Relaxed structures: MgGePSb

In MgGePSb, every Sb atom was replaced by As or Bi. Each began in the structure of MgGePSb, and the atoms and the lattice relaxed within its symmetry.

MgGePBi (R3m), held on the lattice of MgGePSb, relaxed in PBE (VASP):
{"group": "R3m", "cell": {"a": 4.158, "c": 22.052}, "sites": [["Bi", "3a", 0, 0, 0.1145], ["Ge", "3a", 0, 0, 0.9905], ["Mg", "3a", 0, 0, 0.5163], ["P", "3a", 0, 0, 0.6287]]}
